Relaxed structures: PtNiSi

Films of PtNiSi with (110) faces were cut to different thicknesses. Each has the bulk's composition, and bare surfaces. The in-plane lattice was held at the bulk's, and all atoms relaxed.

The (110) surface of PtNiSi (F-43m), 7.7 Å film, relaxed in PBEsol (VASP):
12
Lattice="3.8773 0 0 0 5.4834 0 0 0 18.8114" pbc="T T F"
Si 1.939 2.751 6.444
Pt 0 1.416 6.563
Ni 0 4.042 6.628
Si 0 0.011 8.433
Pt 1.939 4.115 8.437
Ni 1.939 1.373 8.457
Pt 0 1.374 10.374
Si 1.939 2.753 10.378
Ni 0 4.115 10.355
Ni 1.939 1.301 12.184
Pt 1.939 4.158 12.248
Si 0 0.009 12.367
